Cubic LiBa2NbO6 from first principles

LiBa2NbO6 was derived from LiBa2RuO6 (Fm-3m) by replacing Ru by Nb.

Method
The geometry is from r2SCAN (our DFT code, 500 eV cutoff) under symmetry constraints. Single-point runs followed with the hybrid HSE06 (our DFT code). Values from PBEsol (our DFT code) and the machine-learned potential MACE-MPA-0 follow a separate relaxation.

Computing times, on virtual CPUs of a shared AMD EPYC server
Method | k-points | One run
r2SCAN (our DFT code) | 6×6×6 | 16 s on 1 CPU
PBEsol (our DFT code) | 6×6×6 | 13 s on 1 CPU
r2SCAN+SOC (VASP) | 6×6×6 | not given
r2SCAN+rVV10 (VASP) | 6×6×6 | not given
HSE06 (our DFT code) | 6×6×6 | 32 s on 4 CPUs
MACE-MPA-0 | n/a | under 1 s on 1 CPU
One run is the wall time to compute the 10-atom cell from scratch, at fixed geometry with those k-points, plus any analysis of its bands, orbitals and charges, which differs between methods.

HSE06 tends to make a metal's bands too wide and its moments too large, so a GGA is often nearer to measurement. The density of states is a broadened average over interpolated bands, and can be 20% or more from the value at the Fermi level itself. A review of the runs doubts the density of states and formation energy, as a missing or small moment may come from starting with too little spin, or none.

Structure
The crystal is cubic, Fm-3m (No. 225), with a = 8.230 Å. Its sites are Li 4a (0, 0, 0); O 24e (0, 0, 0.260); Nb 4b (0, 0, 1/2); Ba 8c (1/4, 1/4, 1/4).

Stability
At 0 K, r2SCAN finds no imaginary vibration in a supercell of 80 atoms, though MACE-MPA-0 finds it unstable, with imaginary vibration at the zone centre (down to 46i cm⁻¹).

Properties
Property | Method and value
Formation energy (eV/atom) | r2SCAN gives −2.506, PBEsol gives −2.383, MACE-MPA-0 gives −2.448
Volume per atom (Å³) | r2SCAN gives 13.94, PBEsol gives 13.53, MACE-MPA-0 gives 14.33
Bulk modulus (GPa) | PBEsol gives 86, MACE-MPA-0 gives 78
Density of states at E_F (states/eV per atom) | r2SCAN gives 1.26, HSE06 gives 0.87, PBEsol gives 1.22
Shear modulus (GPa) | PBEsol gives 30, MACE-MPA-0 gives 28
Debye temperature from elasticity (K) | PBEsol gives 322, MACE-MPA-0 gives 313
Highest phonon at Γ (cm⁻¹) | PBEsol gives 695, MACE-MPA-0 gives 666

It has no band gap in r2SCAN, and the states at the Fermi level are mainly O p. It has none in HSE06 either.